Hexagonal BeHg2STe2 from first principles

BeHg2STe2 was modelled from BeZn2STe2 (P63mc; itself made from ZnTe by substitution) by replacing Zn by Hg.

The geometry is from r2SCAN (our DFT code, 500 eV cutoff) under symmetry constraints. Single-point runs followed with the hybrid r2SCAN0 (our DFT code). Values from PBEsol (VASP) and the machine-learned potential PET-OMat-S+D3(BJ) follow a separate relaxation.

Computing times, on virtual CPUs of a shared AMD EPYC server
Method | k-points | One run
r2SCAN (our DFT code) | 7×7×1 | 55 s on 1 CPU
PBEsol (VASP) | 7×7×1 | not given
TASK (GPAW) | 7×7×1 | not given
SCAN (VASP) | 7×7×1 | not given
HSE06 (VASP) | 4×4×1 | not given
r2SCAN0 (our DFT code) | 4×4×1 | 90 s on 2 CPUs
PET-OMat-S+D3(BJ) | n/a | under 1 s on 1 CPU
One run is the wall time to compute the 12-atom cell from scratch, at fixed geometry with those k-points, plus any analysis of its bands, orbitals and charges, which differs between methods.

Spin-orbit coupling is left out of the properties listed below, though the crystal holds Hg and Te. The formation energy's elemental references include the S8 molecule. r2SCAN0 is a global hybrid on r2SCAN. r2SCAN0 typically makes a semiconductor's gap 0.7 eV too wide.

The crystal is hexagonal (P63mc). Its primitive cell in extended XYZ format, in Å:
12
Lattice="4.2496 0 0 -2.1248 3.6803 0 0 0 21.3319" pbc="T T T"
Be 2.125 1.227 3.803
Be 0 2.454 14.469
S 2.125 1.227 5.869
S 0 2.454 16.535
Hg 0 2.454 0.258
Hg 0 2.454 6.81
Hg 2.125 1.227 10.924
Hg 2.125 1.227 17.476
Te 0 2.454 3.008
Te 0 2.454 9.583
Te 2.125 1.227 13.674
Te 2.125 1.227 20.249

Be has 1 S at 2.07 and 3 Te at 2.58 Å.

Property | Method and value
Band gap (eV) | r2SCAN gives 0.00, PBEsol gives 0.00, r2SCAN0 gives 0.70
Formation energy (eV/atom) | r2SCAN gives −0.291, PBEsol gives −0.214, PET-OMat-S+D3(BJ) gives −0.198
Volume per atom (Å³) | r2SCAN gives 27.80, PBEsol gives 27.14, PET-OMat-S+D3(BJ) gives 27.18
Bulk modulus (GPa) | PBEsol gives 50
Shear modulus (GPa) | PBEsol gives 16
Debye temperature from elasticity (K) | PBEsol gives 165

It has no band gap in r2SCAN.

At 0 K, r2SCAN finds no imaginary vibration at the zone centre, though PET-OMat-S+D3(BJ) finds a vibration that is very soft or unstable.